Monoclinic NbAsP from first principles

The starting structure is that of NbAs2 (C2/m), with 1/2 of the As replaced by P in one ordered arrangement.

PBEsol: plane-wave DFT (VASP), gave the structure
SevenNet-0: machine-learned potential, relaxed for itself

Computing times, on virtual CPUs of a shared server
Method | k-points | One run
PBEsol (VASP) | 9×9×2 | 4.7 min on 2 CPUs
MS2 (VASP) | 9×9×2 | 4.5 min on 8 CPUs
SevenNet-0 | n/a | under 1 s on 1 CPU
One run is the wall time to compute the 12-atom cell from scratch, at fixed geometry with those k-points, plus any analysis of its bands, orbitals and charges, which differs between methods.

The density of states is a broadened average over interpolated bands, and can be 20% or more from the value at the Fermi level itself. The formation energy's elemental references include orthorhombic P. The k-mesh alone can make changes of about 3% in the density of states, so its trend here is hardly resolved.

The crystal is monoclinic (Cm). Its primitive cell in POSCAR format:
NbAsP
1.0
-1.6536 0.5562 -4.5155
1.6536 0.5562 -4.5155
0 -13.387 0.001
P As Nb
4 4 4
Direct
0.6308 0.6308 0.7625
0.8678 0.8678 0.737
0.3548 0.3548 0.9425
0.8525 0.8525 0.4543
0.149 0.149 0.5596
0.1212 0.1212 0.2646
0.3769 0.3769 0.2346
0.651 0.651 0.0478
0.0595 0.0595 0.8938
0.4388 0.4388 0.6049
0.5568 0.5568 0.4066
0.941 0.941 0.0918

Property | Method and value
Formation energy (eV/atom) | PBEsol gives −0.675, SevenNet-0 gives −0.586
Volume per atom (Å³) | PBEsol gives 16.66, SevenNet-0 gives 17.64
Bulk modulus (GPa) | SevenNet-0 gives 119
Density of states within 0.4 eV of E_F (states/eV per atom) | PBEsol gives 0.15

It has no band gap in PBEsol, and the states at the Fermi level are mainly Nb d.

At 0 K, SevenNet-0 finds no imaginary vibration in a supercell of 48 atoms.